Crystal record: Ni2Cu3Ag3Al2 (Pm)

Ni2Cu3Ag3Al2 was modelled from NiCu3Al (R3m; itself made from Cu by substitution) by replacing 50% of the Cu by Ag in an ordered pattern.

r2SCAN: meta-GGA DFT (VASP), gave the structure
PBEsol: plane-wave DFT (VASP), relaxed for itself
PBEsol+SOC: plane-wave DFT (VASP), at the r2SCAN geometry

Computing times, on virtual CPUs of a shared AMD EPYC server
Method | k-points | One run
r2SCAN (VASP) | 12×7×3 | not given
r2SCAN (GPAW) | 12×7×3 | 24 min on 8 CPUs
PBEsol (VASP) | 12×7×3 | not given
PBEsol+SOC (VASP) | 12×7×3 | not given
MS-B86bl (VASP) | 12×7×3 | not given
PBEsol+DMFT (w2dynamics) | 12×8×4 | not given
One run is the wall time to compute the 10-atom cell from scratch, at fixed geometry with those k-points, plus any analysis of its bands, orbitals and charges, which differs between methods. DMFT's k-points and times are for primitive cells, which can have fewer atoms, and one run covers its bands and all the iterations of its loop.

r2SCAN tends to overstate a metal's moments. The density of states is a broadened average over interpolated bands, and can be 20% or more from the value at the Fermi level itself. The spins were started parallel, and another order may lie lower. The k-mesh alone changes the proportions of a cell here by 0.9%, so axial ratios and single lattice constants are uncertain by about that much.

The crystal is monoclinic (Pm). Its primitive cell in extended XYZ format, in Å:
10
Lattice="-1.385 2.3989 0 -3.9848 -2.3006 0.2129 0.914 0.5277 10.7502" pbc="T T T"
Al -2.929 -1.691 10.952
Al -1.659 0.641 10.756
Ni -0.475 -0.274 6.476
Ni -2.955 -0.107 6.663
Ag -0.371 1.385 8.523
Ag -1.765 0.58 4.294
Ag -3.845 -0.621 2.511
Cu -1.669 -0.964 8.685
Cu -3.039 -1.755 4.835
Cu -1.189 -0.686 1.977

Method | Formation energy (eV/atom) | Spin moment per atom (μB) | Volume per atom (Å³) | Density of states within 0.4 eV of E_F (states/eV per atom)
r2SCAN | 0.101 | 0.09 | 13.76 | 0.54
PBEsol | 0.071 | 0.03 | 13.51 | 0.63
PBEsol+SOC | n/a | 0.04 | n/a | 0.64

It has no band gap in r2SCAN, and the states at the Fermi level are mainly Ni d. Dynamical mean-field theory (PBEsol+DMFT in w2dynamics; U = 8.5 eV and J = 0.93 eV on Ni d) describes the paramagnet at 600 K. Such results depend on U and J. The paramagnet is a Fermi liquid. It has a mass enhancement of 2.0 and no large unscreened d moment.

At 0 K, the machine-learned potential MACE-MPA-0 finds a vibration that is very soft or unstable. In r2SCAN it is unstable against its elements.